LiSr2LaSe4 (P2/m)

This crystal was derived from NaSr2LaS4 (P2/m) by replacing S by Se, then replacing Na by Li.

r2SCAN: meta-GGA DFT, gave the structure
HSE06: hybrid DFT, relaxed for itself
PBEsol: plane-wave DFT, relaxed for itself

Computing times, on virtual CPUs of a shared AMD EPYC server
Method | k-points | One run
r2SCAN | 4×6×4 | 54 s on 1 CPU
PBEsol | 4×6×4 | 34 s on 1 CPU
r2SCAN+SOC | 4×6×4 | 52 s on 2 CPUs
HSE06 | 2×4×2 | 51 s on 1 CPU
HISS | 2×4×2 | 62 s on 1 CPU
One run is the wall time to compute the 8-atom cell from scratch, at fixed geometry with those k-points, plus any analysis of its bands, orbitals and charges, which differs between methods. Semilocal runs correct the energies, forces and stresses of HSE06 and HISS for a coarse k-mesh, and a single run's time leaves them out.

The HSE06 k-mesh is coarse, which can put its gap about 0.05 eV off.

Property | r2SCAN | HSE06 | PBEsol
Band gap (eV) | 1.88 | 2.25 | 1.36
Formation energy (eV/atom) | −2.146 | −2.059 | −1.861
Volume per atom (Å³) | 28.81 | 28.66 | 27.70
Mean static permittivity | n/a | n/a | 24.7
Bulk modulus (GPa) | n/a | 44 | 45
Harmonic-mean electron mass (m_e) | 0.480 | 0.435 | 0.436

In r2SCAN the gap is direct; the valence edge is mainly Se p; the conduction edge is mainly La d and Sr d.

At 0 K, r2SCAN finds it unstable, with imaginary vibration at the zone centre (down to 56i cm⁻¹), though PBEsol finds no imaginary vibration at the zone centre.

{"space_group": "P2/m (No. 10)", "abc_angstrom": [7.417, 4.38, 7.498], "angles": [90, 108.87, 90], "sites": [["Li", "1a", 0, 0, 0], ["Se", "2m", 0.7494, 0, 0.2372], ["Se", "2n", 0.2495, 0.5, 0.2403], ["Sr", "1f", 0, 0.5, 0.5], ["Sr", "1g", 0.5, 0, 0.5], ["La", "1e", 0.5, 0.5, 0]]}

Sr has 6 Se at 3.09 to 3.12 Å; Li has 6 Se at 2.96 to 3.05 Å; La has 6 Se at 2.98 to 3.04 Å.